Eu4Hf3TiO12 (P4/mmm)

The starting structure is that of Ba4Zr3TiO12 (P4/mmm), with Ba replaced by Eu, and Zr replaced by Hf.

Method
VASP relaxed the atoms and the lattice in PBE+U, with PBE PAW potentials (O, Ti_pv, Eu, Hf_pv), a 520 eV cutoff, Gaussian smearing of 0.05 eV, U = 6 eV on Eu f and 6×6×2 k-points along the computed cell's own vectors. The spins are collinear and spin–orbit coupling is left out, so no moment has an orbital part. An atom's moment is the part within a sphere round it, so the atoms' moments needn't add up to the cell's. In a test, a search of spin orders like the one below ended with antiparallel spins for three in four known antiferromagnets, and with parallel ones for seven in eight ferromagnets.

Computing times, on virtual CPUs of a shared server
Method | k-points | Work | Runs | Total CPU time
PBE+U (VASP) | 6×6×2 | 1 cell of 20 atoms, relaxed | 6 | 15 h
A total includes any relaxation, mostly from another method's geometry, and further runs for band edges, spin states, other properties or references, whose cells and meshes can differ.

A machine-learned potential finds that the relaxed structure, once disturbed, distorts and gains about 34 meV per atom or more. With Hf_pv and the usual pseudopotentials for O and N, hafnium's oxides and nitrides have formation energies up to about 0.1 eV per atom more negative than with more precise ones. The PBE+U formation energy is against the pure elements, each relaxed by the same method. It includes the fitted corrections of Wang et al. (2021) that the Materials Project uses: −0.687 eV for each O. In a test on known compounds, such values lay typically 0.05 eV per atom from measured enthalpies, and over 0.18 in one case of ten. It doesn't show whether the crystal is stable against other compounds.

Structure
The crystal is tetragonal (P4/mmm). Its 20-atom cell in fractional coordinates:
a, b, c = 4.101, 4.101, 16.315 Å; α, β, γ = 90°, 90°, 90°
O 0 0.5 0
O 0 0.5 0.2457
O 0 0.5 0.5
O 0 0.5 0.7543
O 0.5 0.5 0.8821
O 0.5 0.5 0.1179
O 0.5 0.5 0.3727
O 0.5 0.5 0.6273
O 0.5 0 0
O 0.5 0 0.2457
O 0.5 0 0.5
O 0.5 0 0.7543
Ti 0.5 0.5 0
Eu 0 0 0.8843
Eu 0 0 0.1157
Eu 0 0 0.3723
Eu 0 0 0.6277
Hf 0.5 0.5 0.246
Hf 0.5 0.5 0.5
Hf 0.5 0.5 0.754

Spin moments in μB, in the same order of atoms:
PBE+U: −0.02 −0.02 −0.02 −0.02 −0.02 −0.02 −0.02 −0.02 −0.02 −0.02 −0.02 −0.02 0.04 6.72 6.72 6.74 6.74 0.01 0.01 0.01

Results
Net spin moment of the 20-atom cell: PBE+U gives 28.00 μB
Formation energy: PBE+U gives −3.689 eV/atom
Volume: PBE+U gives 13.72 Å³ per atom

In PBE+U the state given has parallel spins, and a gap at the computed k-points. Its spins started with sizes of 0.6 μB on Ti and 7 μB on Eu. The crystal was first relaxed from a start with parallel spins, and two other patterns of signs were then tried at that geometry. The first state is the one given. The nearest other had antiparallel spins that cancel, and lay within 1 meV per atom of Eu of it, above or below. So small a difference leaves the true order open. The relaxation kept the symmetry of the atoms and their starting spins. Any distortions of under 0.02 Å were then averaged out.